Relaxed structures: Pd8AgGa2

Films of Pd8AgGa2 with (110) faces were cut to different thicknesses. Each has the bulk's composition, and bare surfaces. Indices refer to the conventional cell of the ordered crystal (C2/m). The in-plane lattice was held at the bulk's, and all atoms relaxed.

Pd8AgGa2 (C2/m), relaxed in PBEsol:
{"group": "C2/m", "cell": {"a": 13.657, "b": 3.983, "c": 6.272, "beta": 109.46}, "sites": [["Ag", "2a", 0, 0, 0], ["Ga", "4i", 0.2195, 0.5, 0.6593], ["Pd", "4i", 0.0432, 0.5, 0.727], ["Pd", "4i", 0.1025, 0, 0.47], ["Pd", "4i", 0.1515, 0.5, 0.217], ["Pd", "4i", 0.1799, 0, 0.9246]]}

The (110) surface of Pd8AgGa2 (C2/m), 3.8 Å film, relaxed in r2SCAN:
11
Lattice="6.3309 -0.0175 0 -2.3154 6.7761 0 0 0 16.4767" pbc="T T F"
Pd -0.372 6.548 6.9
Ga 1.08 4.575 7.058
Pd 3.342 5.452 7.136
Pd -1.124 3.581 7.222
Pd 2.476 2.489 7.645
Ag -0.003 1.183 8.238
Pd 1.533 6.635 8.831
Pd 0.667 3.672 9.34
Pd -1.198 5.56 9.255
Ga 2.929 4.549 9.419
Pd 4.381 2.576 9.577

The (110) surface of Pd8AgGa2 (C2/m), 3.8 Å film, relaxed in PBEsol:
11
Lattice="6.272 0 0 -2.2752 6.7393 0 0 0 16.4767" pbc="T T F"
Pd -0.378 6.46 6.895
Ga 1.102 4.496 7.032
Pd -1.137 3.584 7.226
Pd 3.309 5.474 7.175
Pd 2.495 2.383 7.7
Ag 0 1.177 8.238
Pd 1.502 6.711 8.777
Pd 0.688 3.62 9.302
Pd -1.139 5.511 9.25
Ga 2.894 4.598 9.444
Pd 4.375 2.635 9.581

The (110) surface of Pd8AgGa2 (C2/m), 7.6 Å film, relaxed in r2SCAN:
22
Lattice="6.3309 -0.0175 0 -2.3154 6.7761 0 0 0 20.2822" pbc="T T F"
Pd -0.419 6.591 6.516
Pd 3.241 5.35 7.191
Ga 0.888 4.623 7.287
Pd 5.081 3.399 7.523
Pd 2.432 2.599 7.787
Ag 0.032 1.172 8.095
Pd 3.76 0.157 8.458
Pd -0.969 5.706 8.937
Ga 3.172 4.361 9.47
Pd 0.681 3.629 9.685
Pd 4.444 2.278 9.995
Pd 1.877 1.253 10.287
Pd 3.325 6.678 10.598
Ga 0.834 5.946 10.812
Pd -1.356 4.618 11.345
Pd 2.561 3.374 11.825
Ag -0.042 2.376 12.187
Pd 3.889 0.932 12.495
Pd 1.24 0.132 12.759
Ga 3.118 5.684 12.995
Pd 0.765 4.957 13.091
Pd 4.425 3.716 13.766

The (110) surface of Pd8AgGa2 (C2/m), 7.6 Å film, relaxed in PBEsol:
22
Lattice="6.272 0 0 -2.2752 6.7393 0 0 0 20.2822" pbc="T T F"
Pd -0.388 6.596 6.571
Pd 3.252 5.357 7.192
Ga 0.91 4.597 7.29
Pd 5.039 3.409 7.563
Pd 2.437 2.573 7.817
Ag 0.033 1.176 8.122
Pd 3.745 0.158 8.488
Pd -0.935 5.684 8.952
Ga 3.134 4.384 9.463
Pd 0.662 3.584 9.674
Pd 4.398 2.284 9.994
Pd 1.874 1.249 10.288
Pd 3.335 6.688 10.608
Ga 0.863 5.888 10.819
Pd -1.34 4.587 11.33
Pd 2.527 3.374 11.794
Ag -0.033 2.357 12.16
Pd 3.835 0.959 12.465
Pd 1.233 0.124 12.72
Ga 3.087 5.675 12.992
Pd 0.745 4.915 13.09
Pd 4.385 3.676 13.711

The (110) surface of Pd8AgGa2 (C2/m), 11.4 Å film, relaxed in r2SCAN:
33
Lattice="6.3309 -0.0175 0 -2.3154 6.7761 0 0 0 24.0877" pbc="T T F"
Pd -0.391 6.602 6.568
Pd 3.281 5.368 7.108
Ga 0.938 4.61 7.21
Pd 5.126 3.421 7.447
Pd 2.469 2.554 7.716
Ag 0.018 1.158 8.123
Pd 3.785 0.039 8.539
Pd -0.992 5.699 8.981
Ga 3.198 4.367 9.357
Pd 0.675 3.617 9.575
Pd 4.463 2.29 9.916
Pd 1.947 1.275 10.237
Pd 3.282 6.587 10.688
Ga 0.827 5.843 10.924
Pd -1.314 4.568 11.415
Pd 2.492 3.624 11.689
Ag -0.007 2.366 12.044
Pd 3.826 1.089 12.399
Pd 1.3 0.163 12.673
Ga 3.176 5.647 13.164
Pd 0.721 4.903 13.399
Pd 4.37 3.439 13.851
Pd 1.855 2.424 14.171
Pd 5.643 1.097 14.513
Ga 3.12 0.346 14.73
Pd -1.337 5.808 15.107
Pd 2.532 4.675 15.549
Ag -0.032 3.573 15.964
Pd 3.849 2.16 16.372
Pd 1.192 1.293 16.641
Ga 5.38 0.103 16.877
Pd 0.721 6.122 16.98
Pd 4.394 4.888 17.52

The (110) surface of Pd8AgGa2 (C2/m), 11.4 Å film, relaxed in PBEsol:
33
Lattice="6.272 0 0 -2.2752 6.7393 0 0 0 24.0877" pbc="T T F"
Pd -0.365 6.605 6.632
Pd 3.289 5.39 7.137
Ga 0.958 4.593 7.238
Pd 5.077 3.44 7.509
Pd 2.47 2.536 7.773
Ag 0.022 1.172 8.162
Pd 3.766 0.062 8.574
Pd -0.951 5.686 9.009
Ga 3.163 4.396 9.378
Pd 0.664 3.589 9.598
Pd 4.417 2.302 9.94
Pd 1.932 1.275 10.259
Pd 3.3 6.614 10.695
Ga 0.856 5.807 10.944
Pd -1.303 4.549 11.416
Pd 2.474 3.601 11.693
Ag 0 2.355 12.044
Pd 3.798 1.109 12.395
Pd 1.303 0.161 12.672
Ga 3.141 5.642 13.144
Pd 0.696 4.835 13.392
Pd 4.34 3.435 13.829
Pd 1.855 2.408 14.148
Pd 5.608 1.121 14.49
Ga 3.109 0.314 14.71
Pd -1.324 5.763 15.078
Pd 2.506 4.648 15.513
Ag -0.022 3.538 15.926
Pd 3.802 2.174 16.315
Pd 1.195 1.27 16.579
Ga 5.314 0.117 16.85
Pd 0.708 6.059 16.95
Pd 4.362 4.844 17.456
